Relaxed structures: LiCuS

The Li and Cu atoms of LiCuS were arranged in different patterns on the sites that they share. All patterns used one cell of 12 atoms with 8 of these sites, and the atoms and the lattice relaxed.

LiCuS (P4/nmm), relaxed in PBEsol (ABINIT):
{"group": "P4/nmm", "origin": 2, "cell": {"a": 3.897, "c": 5.548}, "sites": [["Cu", "2a", 0.25, 0.75, 0], ["Li", "2b", 0.25, 0.75, 0.5], ["S", "2c", 0.25, 0.25, 0.2448]]}
